Relaxed structures: Zr4NbCN4

One point defect at a time was put into Zr4NbCN4: Zr vacancy (site 1 of 4); C interstitial; N interstitial. The perfect cell has 30 atoms. Its lattice was held, and the atoms relaxed.

Zr4NbCN4 (Cm), relaxed in r2SCAN:
{"group": "Cm", "cell": {"a": 5.615, "b": 3.242, "c": 13.288, "beta": 98.1}, "sites": [["C", "2a", 0.0989, 0.5, 0.7967], ["N", "2a", 0.0014, 0, 0.0043], ["N", "2a", 0.197, 0, 0.5911], ["N", "2a", 0.3013, 0.5, 0.4037], ["N", "2a", 0.4014, 0, 0.2042], ["Nb", "2a", 0.4989, 0, 0.4968], ["Zr", "2a", 0.1021, 0, 0.3062], ["Zr", "2a", 0.2012, 0.5, 0.1032], ["Zr", "2a", 0.2995, 0, 0.8983], ["Zr", "2a", 0.3983, 0.5, 0.6954]]}

Zr4NbCN4 (Cm), relaxed in PBEsol:
{"group": "Cm", "cell": {"a": 5.571, "b": 3.216, "c": 13.193, "beta": 98.09}, "sites": [["C", "2a", 0.4011, 0, 0.2033], ["N", "2a", 0.0986, 0.5, 0.7957], ["N", "2a", 0.1985, 0, 0.5956], ["N", "2a", 0.303, 0.5, 0.409], ["N", "2a", 0.4988, 0.5, 0.9963], ["Nb", "2a", 0.001, 0.5, 0.5028], ["Zr", "2a", 0.1017, 0, 0.3049], ["Zr", "2a", 0.2003, 0.5, 0.1012], ["Zr", "2a", 0.2989, 0, 0.8968], ["Zr", "2a", 0.398, 0.5, 0.6944]]}

A neutral Zr vacancy (site 1 of 4) in Zr4NbCN4 (Cm), 30-atom cell, relaxed in r2SCAN:
29
Lattice="-4.8631 -2.8077 0 4.8631 -2.8077 0 1.621 0.9359 13.1551" pbc="T T T"
Zr -3.213 -1.855 1.307
Zr -0.028 -1.854 1.308
Zr 3.244 -1.905 1.308
C 0 -3.742 2.661
C -1.623 -0.937 2.669
C 1.623 -0.936 2.661
Zr -1.621 -2.809 3.991
Zr 1.62 -2.807 3.991
Zr 0.001 0.001 3.992
N -3.231 -1.865 5.377
N -0.003 -1.879 5.376
N 3.234 -1.871 5.376
Nb -0.002 -3.761 6.627
Nb 1.605 -0.929 6.627
Nb -1.603 -0.926 6.655
N -1.622 -2.814 7.875
N 1.615 -2.805 7.875
N 0.008 0.004 7.85
Zr -3.283 -1.895 9.159
Zr 3.283 -1.897 9.158
Zr -0.001 -1.824 9.158
N 0 -3.627 10.414
N -1.723 -0.994 10.413
N 1.722 -0.994 10.414
Zr -1.622 -2.808 11.832
Zr 1.62 -2.808 11.832
N 0 -2.004 13.117
N -3.129 -1.807 13.121
N 3.128 -1.805 13.117

A neutral Zr vacancy (site 1 of 4) in Zr4NbCN4 (Cm), 30-atom cell, relaxed in PBEsol:
29
Lattice="-4.8246 -2.7855 0 4.8246 -2.7855 0 1.6082 0.9285 13.062" pbc="T T T"
Zr 3.218 -1.89 1.292
Zr -3.187 -1.84 1.291
Zr -0.028 -1.839 1.292
C 0 -3.713 2.642
C 1.609 -0.929 2.642
C -1.609 -0.929 2.651
Zr -1.609 -2.788 3.966
Zr 1.606 -2.784 3.966
Zr 0.002 0.001 3.972
N -3.206 -1.851 5.341
N -0.003 -1.862 5.34
N 3.21 -1.857 5.34
Nb -0.001 -3.72 6.578
Nb -1.599 -0.923 6.598
Nb 1.603 -0.926 6.578
N -1.608 -2.79 7.813
N 1.604 -2.783 7.813
N 0.004 0.003 7.776
Zr -3.259 -1.881 9.098
Zr 3.258 -1.882 9.098
Zr -0.001 -1.808 9.098
N 0 -3.614 10.348
N -1.695 -0.979 10.348
N 1.695 -0.978 10.348
Zr -1.609 -2.786 11.743
Zr 1.608 -2.786 11.743
N 0 -1.969 13.03
N -3.121 -1.802 13.033
N 3.119 -1.801 13.03

A neutral C interstitial in Zr4NbCN4 (Cm), 30-atom cell, relaxed in r2SCAN:
31
Lattice="-4.8631 -2.8077 0 4.8631 -2.8077 0 1.621 0.9359 13.1551" pbc="T T T"
Zr -3.034 -1.989 1.15
Zr 0.085 -1.915 1.335
Zr 3.323 -1.923 1.343
C 0.432 -3.992 2.263
C 3.277 -3.698 2.669
C 1.598 -0.99 2.668
C -0.438 -3.492 3.081
Zr 1.546 -2.758 3.994
Zr 4.785 -2.772 3.993
Zr -1.831 -2.686 4.223
N 1.416 -4.561 5.35
N 3.12 -1.875 5.477
N -0.058 -1.764 5.478
Nb 0.038 -3.761 6.7
Nb 3.034 -3.781 6.657
Nb 1.556 -0.741 6.657
N -1.599 -2.822 7.881
N 4.764 -2.825 7.852
N 1.589 -2.71 7.856
Zr -0.007 -1.866 9.12
Zr 3.235 -1.872 9.133
Zr 1.619 -4.675 9.156
N 0.022 -3.755 10.452
N -1.557 -0.956 10.463
N 1.658 -0.978 10.458
Zr 1.694 -2.871 11.743
Zr 0.102 -0.024 11.748
Zr -1.547 -2.87 11.752
N 0.16 -1.965 13.022
N 3.365 -1.889 13.027
N 1.697 0.839 13.033

A neutral C interstitial in Zr4NbCN4 (Cm), 30-atom cell, relaxed in PBEsol:
31
Lattice="-4.8246 -2.7855 0 4.8246 -2.7855 0 1.6082 0.9285 13.062" pbc="T T T"
Zr -2.989 -1.99 1.142
Zr 0.089 -1.887 1.299
Zr 3.292 -1.919 1.303
C 0.426 -3.958 2.251
C 3.245 -3.686 2.658
C 1.596 -0.967 2.656
C -0.448 -3.458 3.052
Zr 4.755 -2.762 3.969
Zr 1.548 -2.736 3.967
Zr -1.825 -2.659 4.229
N 1.418 -4.53 5.415
N 3.111 -1.855 5.404
N -0.056 -1.77 5.407
Nb -0.071 -3.674 6.61
Nb 3.13 -3.653 6.618
Nb 1.513 -0.88 6.613
N -1.648 -2.766 7.797
N 1.568 -2.755 7.807
N 4.779 -2.761 7.809
Zr -3.211 -1.859 9.08
Zr -0.015 -1.861 9.058
Zr 3.212 -1.844 9.072
N 0.034 -3.73 10.372
N 1.639 -0.957 10.375
N -1.56 -0.95 10.374
Zr -1.534 -2.838 11.677
Zr 1.683 -2.834 11.67
Zr 0.085 -0.036 11.671
N 0.164 -1.951 12.932
N 3.33 -1.884 12.947
N 1.687 0.844 12.947

A neutral N interstitial in Zr4NbCN4 (Cm), 30-atom cell, relaxed in r2SCAN:
31
Lattice="-4.8631 -2.8077 0 4.8631 -2.8077 0 1.621 0.9359 13.1551" pbc="T T T"
Zr -3.124 -1.942 1.316
Zr 3.115 -1.938 1.32
Zr -0.008 -1.724 1.316
N -0.002 -3.737 1.438
C 3.233 -3.743 2.715
C 1.611 -0.934 2.715
C -0.011 -3.743 2.828
Zr -1.653 -2.792 4.074
Zr 1.638 -2.791 4.084
Zr -0.008 -0.025 4.074
N 1.609 -4.68 5.417
N -0.012 -1.872 5.417
N 3.238 -1.867 5.39
Nb -0.038 -3.759 6.594
Nb 3.236 -3.717 6.65
Nb 1.634 -0.944 6.65
N 1.591 -2.818 7.835
N -1.62 -2.793 7.851
N 0.007 0.004 7.851
Zr 1.614 -4.662 9.106
Zr 0.006 -1.877 9.106
Zr 3.225 -1.874 9.109
N 0.006 -3.733 10.439
N 3.226 -3.738 10.439
N 1.612 -0.942 10.439
Zr -1.625 -2.804 11.741
Zr 4.858 -2.802 11.741
Zr 1.614 -2.805 11.809
N -0.087 -1.822 12.964
N 3.319 -1.82 12.964
N 1.615 0.847 12.964

A neutral N interstitial in Zr4NbCN4 (Cm), 30-atom cell, relaxed in PBEsol:
31
Lattice="-4.8246 -2.7855 0 4.8246 -2.7855 0 1.6082 0.9285 13.062" pbc="T T T"
Zr -3.094 -1.929 1.302
Zr 3.084 -1.927 1.305
Zr -0.007 -1.705 1.302
N -0.004 -3.709 1.421
C 3.208 -3.713 2.7
C 1.599 -0.926 2.7
C -0.009 -3.712 2.796
Zr -1.637 -2.77 4.051
Zr 1.623 -2.77 4.059
Zr -0.007 -0.023 4.051
N 1.596 -4.641 5.374
N -0.011 -1.858 5.374
N 3.215 -1.851 5.365
Nb -0.018 -3.718 6.555
Nb 3.208 -3.706 6.591
Nb 1.605 -0.93 6.591
N -1.611 -2.78 7.785
N 1.591 -2.788 7.776
N 4.822 -2.78 7.785
Zr 1.6 -4.629 9.051
Zr 0.002 -1.86 9.051
Zr 3.202 -1.859 9.053
N 0.002 -3.706 10.363
N 3.202 -3.708 10.365
N 1.6 -0.934 10.365
Zr -1.613 -2.782 11.657
Zr 1.6 -2.783 11.715
Zr 4.82 -2.781 11.657
N -0.077 -1.813 12.884
N 3.283 -1.812 12.884
N 1.602 0.851 12.884
